Relaxed structures: Ge

Films of Ge were cut with (0001), (10-10) or (10-11) faces. Each has the bulk's composition, and bare surfaces. The in-plane lattice was held at the bulk's, and all atoms relaxed.

Ge (P63/mmc), relaxed in PBE (VASP):
{"group": "P6_3/mmc", "cell": {"a": 3.008, "c": 9.986}, "sites": [["Ge", "2a", 0, 0, 0], ["Ge", "2c", "1/3", "2/3", 0.25]]}

The (0001) surface of Ge (P63/mmc), 12.0 Å film, relaxed in PBEsol (GPAW):
5
Lattice="2.9492 0 0 -1.4746 2.5541 0 0 0 22.6219" pbc="T T F"
Ge 1.475 0.851 6.596
Ge 0 0 8.85
Ge 0 1.703 11.311
Ge 0 0 13.772
Ge 1.475 0.851 16.026

The (10-10) surface of Ge (P63/mmc), 10.3 Å film, relaxed in PBEsol (GPAW):
16
Lattice="2.9492 0 0 0 9.8032 0 0 0 22.4543" pbc="T T F"
Ge 0 2.451 7.405
Ge 1.475 4.918 7.487
Ge 1.475 9.787 7.487
Ge 0 7.352 7.659
Ge 1.475 2.451 9.782
Ge 0 4.923 9.855
Ge 0 9.781 9.855
Ge 1.475 7.352 10.059
Ge 0 2.451 12.395
Ge 1.475 0.022 12.599
Ge 1.475 4.88 12.599
Ge 0 7.352 12.673
Ge 1.475 2.451 14.795
Ge 0 0.017 14.967
Ge 0 4.885 14.967
Ge 1.475 7.352 15.049

The (10-11) surface of Ge (P63/mmc), 9.3 Å film, relaxed in PBEsol (GPAW):
15
Lattice="2.9492 0 0 -1.4746 10.1302 0 0 0 20.8868" pbc="T T F"
Ge 1.475 5.718 6.645
Ge 0 8.241 6.862
Ge 0 3.234 7
Ge 1.475 0.778 7.867
Ge 0 6.253 8.931
Ge 1.475 8.747 9.198
Ge 1.475 3.593 9.269
Ge 0 1.357 10.443
Ge 0 9.252 11.618
Ge 0 4.098 11.689
Ge 1.475 6.592 11.956
Ge 1.475 1.936 13.019
Ge 1.475 9.611 13.886
Ge 1.475 4.604 14.024
Ge 0 7.127 14.242

The (10-11) surface of Ge (P63/mmc), 9.3 Å film, relaxed in PBE (VASP):
15
Lattice="3.0077 0 0 -1.5039 10.3227 0 0 0 20.8868" pbc="T T F"
Ge 1.504 5.848 6.552
Ge 0 8.395 6.778
Ge 0 3.314 6.95
Ge 1.504 0.805 7.821
Ge 0 6.392 8.856
Ge 1.504 3.661 9.247
Ge 1.504 8.932 9.15
Ge 0 1.383 10.443
Ge 0 9.428 11.64
Ge 0 4.158 11.736
Ge 1.504 6.697 12.031
Ge 1.504 1.962 13.066
Ge 1.504 9.775 13.937
Ge 1.504 4.694 14.109
Ge 0 7.242 14.334
